Relaxed structures: Zr5Al2C3

One point defect at a time was put into Zr5Al2C3: C vacancy (site 2 of 2); Al vacancy; Zr vacancy (site 1 of 3). The perfect cell has 30 atoms. Its lattice was held, and the atoms relaxed.

A neutral C vacancy (site 2 of 2) in Zr5Al2C3 (R-3m), 30-atom cell, relaxed in PBEsol (VASP):
{"group": "C2/m", "cell": {"a": 5.72, "b": 9.907, "c": 17.261, "beta": 96.34}, "sites": [["Al", "4i", 0.0926, 0.5, 0.7893], ["Al", "8j", 0.0983, 0.1686, 0.7893], ["C", "4g", 0, 0.3333, 0], ["C", "4i", 0.1394, 0, 0.4181], ["C", "8j", 0.1395, 0.3333, 0.4184], ["Zr", "2d", 0, 0.5, 0.5], ["Zr", "4h", 0, 0.1668, 0.5], ["Zr", "4i", 0.1802, 0.5, 0.074], ["Zr", "4i", 0.2167, 0, 0.6502], ["Zr", "8j", 0.1971, 0.1722, 0.0741], ["Zr", "8j", 0.2168, 0.3334, 0.6503]]}

A neutral Al vacancy in Zr5Al2C3 (R-3m), 30-atom cell, relaxed in PBEsol (VASP):
29
Lattice="4.9537 -2.86 0 4.9537 2.86 0 -1.6512 0.9533 17.1554" pbc="T T T"
Zr 3.303 -1.907 1.202
Zr 1.651 0.953 1.23
Zr 4.954 0.953 1.23
Al 1.656 -0.956 3.605
Al 4.949 -0.956 3.606
Al 3.302 1.912 3.606
Zr 3.302 -1.906 6.021
Zr 1.651 0.953 6.016
Zr 4.954 0.954 6.016
C 0 0 7.197
C 3.302 0 7.197
C 6.604 0.001 7.197
Zr 1.651 -0.953 8.607
Zr 4.953 -0.953 8.598
Zr 3.302 1.907 8.598
C 3.308 -1.91 10.018
C 4.947 0.949 10.018
C 1.651 0.961 10.018
Zr -0.022 0.013 11.18
Zr 3.324 0.013 11.182
Zr 6.605 -0.025 11.182
Al 4.953 -0.96 13.533
Al 3.308 1.911 13.533
Zr -0.027 0.016 15.872
Zr 3.33 0.016 15.87
Zr 6.605 -0.032 15.87
C -1.645 0.949 17.109
C 4.947 0.949 17.108
C 1.652 0.961 17.108

A neutral Zr vacancy (site 1 of 3) in Zr5Al2C3 (R-3m), 30-atom cell, relaxed in PBEsol (VASP):
{"group": "C2/m", "cell": {"a": 5.72, "b": 9.907, "c": 17.261, "beta": 96.34}, "sites": [["Al", "4i", 0.0967, 0.5, 0.7907], ["Al", "8j", 0.0963, 0.1666, 0.7886], ["C", "2a", 0, 0, 0], ["C", "4g", 0, 0.3334, 0], ["C", "4i", 0.1136, 0, 0.4142], ["C", "8j", 0.1504, 0.3211, 0.4142], ["Zr", "4h", 0, 0.1667, 0.5], ["Zr", "4i", 0.1914, 0.5, 0.0736], ["Zr", "4i", 0.2284, 0, 0.6482], ["Zr", "8j", 0.1911, 0.1667, 0.0735], ["Zr", "8j", 0.2099, 0.3395, 0.6482]]}
